Relaxed structures: TiWGe2Si2

Films of TiWGe2Si2 with (110) faces were cut to different thicknesses. Each has the bulk's composition, and bare surfaces. Indices refer to the conventional cell of the ordered crystal (F222). The in-plane lattice was held at the bulk's, and all atoms relaxed.

The (110) surface of TiWGe2Si2 (F222), 4.1 Å film, relaxed in PBEsol:
12
Lattice="8.6977 0 0 0 4.8015 0 0 0 16.3791" pbc="T T F"
Ge 6.842 2.632 6.528
Ge 0.011 0.973 6.869
Si 4.018 0.16 6.977
Si 2.2 3.545 7.354
W 4.464 2.471 7.803
Ti 6.383 0.093 7.953
Ti 2.035 1.213 8.426
W 0.115 3.637 8.576
Si 6.549 2.563 9.025
Si 8.367 1.146 9.402
Ge 4.36 0.333 9.51
Ge 2.493 3.476 9.851

The (110) surface of TiWGe2Si2 (F222), 6.2 Å film, relaxed in PBEsol:
18
Lattice="8.6977 0 0 0 4.8015 0 0 0 18.4375" pbc="T T F"
Ge 6.763 0.243 6.365
Si 4.144 2.623 6.51
Ti 2.158 1.407 7.528
Ge 6.394 2.582 7.644
W 8.653 3.746 7.6
Si 4.478 0.273 7.668
Ge 2.419 3.803 8.138
Si 8.517 1.336 8.398
Ti 6.424 0.07 9.219
W 4.373 2.471 9.219
Si 8.517 3.607 10.04
Ge 2.419 1.14 10.3
W 8.653 1.197 10.837
Ge 6.394 2.36 10.794
Si 4.478 4.669 10.769
Ti 2.158 3.535 10.909
Si 4.144 2.319 11.928
Ge 6.763 4.699 12.072

The (110) surface of TiWGe2Si2 (F222), 8.2 Å film, relaxed in PBEsol:
24
Lattice="8.6977 0 0 0 4.8015 0 0 0 20.4959" pbc="T T F"
Ge 6.719 0.239 6.323
Si 4.17 2.669 6.545
Ti 2.123 1.338 7.155
W 8.611 3.791 7.511
Si 4.464 0.282 7.624
Ge 6.405 2.522 7.635
Ge 2.344 3.754 8.206
Si 8.681 1.395 8.47
Ti 6.53 0.062 9.164
W 4.358 2.486 9.264
Ge 2.162 1.25 9.835
Si 8.667 3.681 9.984
Si 4.318 0.096 10.512
Ge 6.51 2.528 10.661
W 0.009 1.291 11.232
Ti 2.181 3.716 11.332
Si 4.332 2.382 12.026
Ge 6.693 0.023 12.29
Ge 2.056 1.255 12.861
Si 0.115 3.495 12.872
W 4.262 4.788 12.985
Ti 6.471 2.439 13.341
Si 8.519 1.109 13.951
Ge 2.37 3.538 14.173
